Relaxed structures: MgZnSn2As4

In MgZnSn2As4, one As atom in 16 was replaced by Si or S. All runs used one cell of 32 atoms, in which the atoms and the lattice relaxed.

Si substituting for As in MgZnSn2As4 (I-4), 1 in 16, relaxed in r2SCAN:
32
Lattice="-5.9222 5.9386 0.0129 -5.9563 -5.9727 0.0079 -5.9599 -0.0121 11.9648" pbc="T T T"
Mg -5.955 -0.021 0.011
Sn -8.887 2.948 0.034
As -4.409 -1.43 1.549
As -7.513 -4.557 1.556
Si -10.307 -1.416 1.605
As -7.467 1.397 1.58
Sn -5.962 -2.991 2.989
Zn -8.954 0.004 2.985
Zn -2.97 -0.018 3.005
Sn -5.895 3.004 2.968
As -7.531 -1.446 4.432
As -4.408 1.401 4.445
As -10.326 1.427 4.476
As -7.493 4.482 4.463
Mg -8.934 -3.017 5.961
Sn -11.894 -0.032 5.989
Sn -5.955 -0.033 5.987
Mg -8.91 2.966 6.018
As -10.456 -1.595 7.514
As -13.32 1.526 7.537
As -7.374 1.527 7.536
As -10.455 4.361 7.564
Zn -11.892 -3.004 8.961
Sn -14.851 -0.043 8.992
Sn -8.915 -0.042 8.976
Zn -11.881 2.923 8.998
As -10.479 -4.423 10.423
As -13.304 -1.604 10.431
As -7.359 -1.576 10.441
As -10.468 1.487 10.432
Mg -11.91 -5.954 11.947
Sn -8.98 3.007 11.963

Si substituting for As in MgZnSn2As4 (I-4), 1 in 16, relaxed in PBEsol:
32
Lattice="-5.8988 5.915 0.0121 -5.9397 -5.9558 0.0055 -5.9367 -0.0138 11.9361" pbc="T T T"
Sn -8.857 2.933 0.032
As -4.39 -1.414 1.549
As -7.498 -4.552 1.552
Si -10.262 -1.403 1.608
As -7.447 1.382 1.583
Sn -5.944 -2.982 2.977
Zn -8.921 0.005 2.981
Zn -2.957 -0.018 2.995
Sn -5.871 2.994 2.952
As -7.516 -1.437 4.412
As -4.386 1.388 4.424
As -7.471 4.469 4.443
As -10.281 1.416 4.461
Mg -8.905 -3.014 5.938
Sn -11.853 -0.038 5.971
Sn -5.932 -0.04 5.971
Mg -8.876 2.955 6.004
As -10.423 -1.605 7.498
As -13.268 1.524 7.522
As -7.339 1.526 7.522
As -10.421 4.331 7.555
Zn -11.849 -3.003 8.934
Sn -14.798 -0.05 8.97
Sn -8.881 -0.048 8.953
Zn -11.839 2.903 8.976
As -10.454 -4.408 10.395
As -13.248 -1.615 10.399
As -7.322 -1.58 10.412
As -10.437 1.481 10.403
Mg -11.866 -5.949 11.924
Mg -11.878 -0.037 11.944
Sn -8.949 2.995 11.935

S substituting for As in MgZnSn2As4 (I-4), 1 in 16, relaxed in r2SCAN:
32
Lattice="-5.9658 5.9483 0.0131 -6.0023 -5.9847 0.0324 -6.0296 -0.0376 11.8939" pbc="T T T"
Mg -5.96 0.002 0.028
Mg -11.849 -0.086 0.139
S -10.281 -1.498 1.509
As -7.596 1.342 1.52
As -7.545 -4.584 1.585
As -4.446 -1.443 1.56
Sn -6.001 -3 3.004
Zn -8.993 -0.033 2.974
Zn -3.048 0.021 3.003
Sn -6.078 2.976 2.956
As -7.603 -1.481 4.425
As -10.433 1.35 4.434
As -4.488 1.441 4.415
As -7.609 4.543 4.46
Sn -6.031 -0.024 5.942
Mg -9.017 2.934 5.948
Mg -9.029 -3.024 5.969
Sn -12.002 -0.052 6.009
As -10.544 -1.603 7.538
As -13.433 1.532 7.525
As -7.462 1.531 7.483
As -10.575 4.34 7.489
Zn -11.999 -3.057 8.926
Sn -15.01 -0.053 8.924
Sn -8.98 -0.027 8.976
Zn -12.01 2.962 8.967
As -13.384 -1.566 10.342
As -10.62 -4.494 10.391
As -10.566 1.544 10.408
As -7.426 -1.583 10.452
Sn -14.893 -3.038 11.864
Sn -9.057 -3.04 11.899

S substituting for As in MgZnSn2As4 (I-4), 1 in 16, relaxed in PBEsol:
32
Lattice="-5.951 5.935 0.0119 -5.98 -5.9639 0.031 -6.0086 -0.0336 11.8546" pbc="T T T"
Mg -5.932 0.009 0.027
Mg -11.799 -0.09 0.158
S -10.264 -1.521 1.536
As -7.581 1.331 1.515
As -7.522 -4.579 1.582
As -4.424 -1.431 1.559
Sn -6.071 2.964 2.949
Sn -5.98 -2.99 2.997
Zn -8.983 -0.043 2.951
Zn -3.04 0.03 2.984
As -7.589 -1.462 4.4
As -10.387 1.343 4.41
As -4.464 1.442 4.392
As -7.589 4.55 4.432
Sn -6.016 -0.014 5.917
Mg -8.986 2.933 5.916
Mg -8.996 -3.003 5.951
Sn -11.955 -0.044 5.993
As -10.513 -1.602 7.528
As -13.382 1.548 7.499
As -7.434 1.547 7.461
As -10.549 4.329 7.454
Zn -11.96 -3.044 8.905
Sn -14.963 -0.04 8.887
Sn -8.947 -0.014 8.95
Zn -11.973 2.971 8.93
As -13.33 -1.55 10.3
As -10.594 -4.477 10.357
As -7.386 -1.571 10.414
As -10.543 1.559 10.36
Sn -14.838 -3.023 11.822
Sn -9.023 -3.023 11.854
